Computed properties of Cs2SiCl4Br2 (I4/mmm)

Cs2SiCl4Br2 was derived from Cs2GeCl4Br2 (I4/mmm) by replacing Ge by Si.

How was it computed?
The geometry is from HSE06 (our DFT code, 420 eV cutoff) under symmetry constraints. Values from r2SCAN (our DFT code) and the machine-learned potential PET-MAD-S 1.6 follow a separate relaxation.

Computing times, on virtual CPUs of a shared AMD EPYC server
Method | k-points | One run
HSE06 (our DFT code) | 5×5×5 | 36 s on 4 CPUs
r2SCAN (our DFT code) | 5×5×5 | 43 s on 1 CPU
r2SCAN+D3(BJ) (GPAW) | 5×5×5 | not given
MS-PBEl (VASP) | 5×5×5 | not given
RS-DDH (our DFT code) | 3×3×3 | 48 s on 1 CPU
HSE06+BSE (VASP) | 5×5×5 | not given
PET-MAD-S 1.6 | n/a | under 1 s on 1 CPU
One run is the wall time to compute the 9-atom cell from scratch, at fixed geometry with those k-points, plus any analysis of its bands, orbitals and charges, which differs between methods. One run of RS-DDH (our DFT code) leaves out the run for its permittivity. The time of a method with +BSE in its name includes its semilocal bands and screening, but not the run whose gap it borrows.

The formation energy's elemental references include the Br2 molecule.

Where are the atoms?
data_Cs2SiCl4Br2
_symmetry_space_group_name_H-M 'I4/mmm'
_symmetry_Int_Tables_number 139
_cell_length_a 7.553
_cell_length_b 7.553
_cell_length_c 10.481
_cell_angle_alpha 90
_cell_angle_beta 90
_cell_angle_gamma 90
loop_
_atom_site_label
_atom_site_fract_x
_atom_site_fract_y
_atom_site_fract_z
Cl1 0.2073 0.2073 0
Si1 0 0 0
Br1 0 0 0.2312
Cs1 0 0.5 0.25

Si has 2 Br at 2.42 and 4 Cl at 2.21 Å.

What does the calculation predict?
Property | HSE06 | r2SCAN | PET-MAD-S 1.6
Band gap (eV) | 4.04 | 3.08 | n/a
Formation energy (eV/atom) | −1.567 | −1.705 | −1.709
Volume per atom (Å³) | 33.22 | 31.73 | 31.57
Bulk modulus (GPa) | n/a | n/a | 11
Harmonic-mean electron mass (m_e) | n/a | 0.616 | n/a
Shear modulus (GPa) | n/a | n/a | 8

In HSE06 the gap is direct. The hybrid RS-DDH in our DFT code disagrees on the band gap, giving 5.69 eV. Local-orbital LDA in the program CP2K disagrees on the volume per atom, giving 27.85 Å³. Excitons were added by the Bethe-Salpeter equation (HSE06+BSE, in VASP), on r2SCAN bands moved rigidly to the gap of HSE06. In tests, such excitons' binding energies lay 10 to 90% above those of published calculations. The ions are held still. In a polar crystal their screening weakens the real binding, at times severalfold if it is well under 1 eV. HSE06's gap is often 1 to 3 eV too narrow in a wide-gap crystal, and about 1 eV in a thin film, which puts the excitons too low by as much, and an index up to 15% too high. In HSE06+BSE, the lowest direct exciton's binding energy is 1.57 eV and the lowest bright exciton's energy is 3.28 eV. The binding energy counts from the smallest direct gap, and that exciton is dark or weak.

What is known of its stability?
At 0 K, HSE06 finds no imaginary vibration at the zone centre.